DyCuNiSb2 (P4/nmm)

The starting structure is that of SrCu2Sb2 (P4/nmm), with Sr replaced by Dy, and the Cu on one of its sites replaced by Ni.

Method
VASP relaxed the atoms and the lattice in PBE, with PBE PAW potentials (Ni_pv, Cu, Sb, Dy_3), a 520 eV cutoff, Gaussian smearing of 0.1 eV and 6×6×3 k-points along the computed cell's own vectors. The spins are collinear and spin–orbit coupling is left out, so no moment has an orbital part. An atom's moment is the part within a sphere round it, so the atoms' moments needn't add up to the cell's.

Computing times, on virtual CPUs of a shared Intel Xeon server
Method | k-points | Work | Runs | Total CPU time
PBE (VASP) | 6×6×3 | 1 cell of 10 atoms, relaxed | 8 | 2.7 h
A total includes any relaxation, mostly from another method's geometry, and further runs for band edges, spin states, other properties or references, whose cells and meshes can differ.

A machine-learned potential finds that the relaxed structure, once disturbed, distorts and gains about 10 meV per atom or more. The 4f electrons of Dy are frozen in the core, as in Dy³⁺, so no computed moment includes theirs. By Hund's rules the free ion has 10 μB, from spin and orbit together, and a crystal's field can lower that. The PBE formation energy is against the pure elements, each relaxed by the same method, and has no fitted corrections. In a test on known compounds, such values lay typically 0.05 eV per atom from measured enthalpies, and over 0.18 in one case of ten. It doesn't show whether the crystal is stable against other compounds.

Structure
The crystal is tetragonal (P4/nmm). Its 10-atom cell in fractional coordinates:
a, b, c = 4.349, 4.349, 10.675 Å; α, β, γ = 90°, 90°, 90°
Ni 0.5 0 0.6297
Ni 0 0.5 0.3703
Cu 0 0 0
Cu 0.5 0.5 0
Sb 0 0.5 0.1409
Sb 0.5 0.5 0.5
Sb 0 0 0.5
Sb 0.5 0 0.8591
Dy 0.5 0 0.2488
Dy 0 0.5 0.7512

Spin moments in μB, without the 4f electrons of Dy, in the same order of atoms:
PBE: 0.00 0.00 0.00 0.00 0.00 0.00 0.00 0.00 0.00 0.00

Results
Net spin moment of the 10-atom cell, without the 4f electrons of Dy: PBE gives 0.00 μB
Formation energy: PBE gives −0.458 eV/atom
Volume: PBE gives 20.19 Å³ per atom

In PBE the state given has no atom with a moment of 0.1 μB or more, and no gap or one of under 0.1 eV. Its spins started with sizes of 1.5 μB on Ni. The crystal was first relaxed from a start with parallel spins, and two other patterns of signs were then tried at that geometry. Both ended with much the same moments as the first. An order that wasn't tried may lie lower. The relaxation kept the symmetry of the atoms and their starting spins. Any distortions of under 0.02 Å were then averaged out.